Computed properties of In6Al2Sb3P3As2 (Cm)

This crystal was derived from In3BP3As (Amm2; itself made from InP by substitution) by replacing B by Al, then replacing 50% of the P by Sb in an ordered pattern.

The geometry is from r2SCAN (VASP, 450 eV cutoff) under symmetry constraints. Single-point runs followed with the hybrid HSE06 (VASP). Values from PBEsol (VASP) follow a separate relaxation.

Computing times, on virtual CPUs of a shared Intel Xeon server
Method | k-points | One run
r2SCAN (VASP) | 4×4×4 | not given
r2SCAN (GPAW) | 4×4×4 | 6.5 min on 8 CPUs
PBEsol (VASP) | 4×4×4 | not given
MS2 (VASP) | 4×4×4 | not given
HSE06 (VASP) | 3×3×3 | not given
One run is the wall time to compute the 16-atom cell from scratch, at fixed geometry with those k-points, plus any analysis of its bands, orbitals and charges, which differs between methods.

Spin-orbit coupling is left out of the properties listed below, though the crystal holds Sb. The formation energy's elemental references include orthorhombic P.

The crystal is monoclinic (Cm). Its primitive cell in POSCAR format:
In6Al2Sb3P3As2
1.0
-8.5827 0 0
4.2913 -4.3384 6.1138
-4.2913 4.3098 6.0937
Al Sb P As In
2 3 3 2 6
Direct
0.9862 0.9816 0.0092
0.4986 0.9836 0.9865
0.7368 0.3577 0.8842
0.2403 0.3595 0.8789
0.2584 0.8776 0.3608
0.7611 0.8804 0.3582
0.7508 0.8859 0.8842
0.2509 0.8859 0.8842
0.748 0.3735 0.3748
0.2506 0.3735 0.3748
0.9975 0.4901 0.495
0.5139 0.5137 0.4859
0.5071 0.9991 0.5075
0.9845 0.9991 0.5075
0.0091 0.5194 0.0041
0.5061 0.5194 0.0041

Property | Method and value
Band gap (eV) | r2SCAN gives 0.11, HSE06 gives 0.36, PBEsol gives 0.00
Formation energy (eV/atom) | r2SCAN gives −0.307, PBEsol gives −0.142
Volume per atom (Å³) | r2SCAN gives 28.32, PBEsol gives 28.00

The r2SCAN gap is so narrow that the bands may be crossed or inverted.

At 0 K, the machine-learned potential PET-OMAD-S+D3(BJ) finds no imaginary vibration at the zone centre. Its r2SCAN energy of mixing from In3AlP3As and In3AlSb3As in the Amm2 structure is +47 meV/atom.